Relaxed structures: Ag2InGaTe4

A uniaxial stress strained Ag2InGaTe4 along [010]. Positive strain is tensile. Indices refer to the conventional cell of the ordered crystal (Fmm2). On the tetragonal axes of the simpler crystal in which Ga and In aren't told apart, [010] is of the type <100>. The atoms and the rest of the lattice relaxed, so that the only stress is the imposed one.

Ag2InGaTe4 (Fmm2), relaxed in r2SCAN+D4 (VASP):
{"group": "Fmm2", "cell": {"a": 8.853, "b": 8.854, "c": 12.998}, "sites": [["Ag", "8b", 0.25, 0.25, 0.5], ["Ga", "4a", 0, 0, 0.75], ["In", "4a", 0, 0, 0.25], ["Te", "8c", 0, 0.2373, 0.6263], ["Te", "8d", 0.2372, 0, 0.8737]]}

Ag2InGaTe4 (Fmm2), +1.2% uniaxial strain along [010], relaxed in LDA (VASP):
{"group": "Fmm2", "cell": {"a": 8.775, "b": 8.91, "c": 12.522}, "sites": [["Ag", "8b", 0.25, 0.25, 0.4987], ["Ga", "4a", 0, 0, 0.2498], ["In", "4a", 0, 0, 0.7492], ["Te", "8c", 0, 0.2373, 0.1239], ["Te", "8d", 0.2376, 0, 0.378]]}

Ag2InGaTe4 (Fmm2), +2.4% uniaxial strain along [010], relaxed in LDA (VASP):
{"group": "Fmm2", "cell": {"a": 8.775, "b": 9.016, "c": 12.415}, "sites": [["Ag", "8b", 0.25, 0.25, 0.4976], ["Ga", "4a", 0, 0, 0.2496], ["In", "4a", 0, 0, 0.7487], ["Te", "8c", 0, 0.2373, 0.1243], ["Te", "8d", 0.2377, 0, 0.3789]]}

Ag2InGaTe4 (Fmm2), +3.6% uniaxial strain along [010], relaxed in LDA (VASP):
{"group": "Fmm2", "cell": {"a": 8.777, "b": 9.121, "c": 12.296}, "sites": [["Ag", "8b", 0.25, 0.25, 0.4966], ["Ga", "4a", 0, 0, 0.2492], ["In", "4a", 0, 0, 0.7484], ["Te", "8c", 0, 0.2373, 0.1247], ["Te", "8d", 0.2377, 0, 0.3799]]}

Ag2InGaTe4 (Fmm2), +3.6% uniaxial strain along [010], relaxed in r2SCAN+D4 (VASP):
{"group": "Fmm2", "cell": {"a": 8.852, "b": 9.171, "c": 12.693}, "sites": [["Ag", "8b", 0.25, 0.25, 0.4969], ["Ga", "4a", 0, 0, 0.2499], ["In", "4a", 0, 0, 0.7485], ["Te", "8c", 0, 0.2368, 0.1275], ["Te", "8d", 0.2377, 0, 0.3764]]}

Ag2InGaTe4 (Fmm2), +3.6% uniaxial strain along [010], other dimensions held, relaxed in LDA (VASP):
{"group": "Fmm2", "cell": {"a": 8.783, "b": 9.121, "c": 12.619}, "sites": [["Ag", "8b", 0.25, 0.25, 0.4969], ["Ga", "4a", 0, 0, 0.2493], ["In", "4a", 0, 0, 0.7487], ["Te", "8c", 0, 0.2375, 0.125], ["Te", "8d", 0.2377, 0, 0.3791]]}
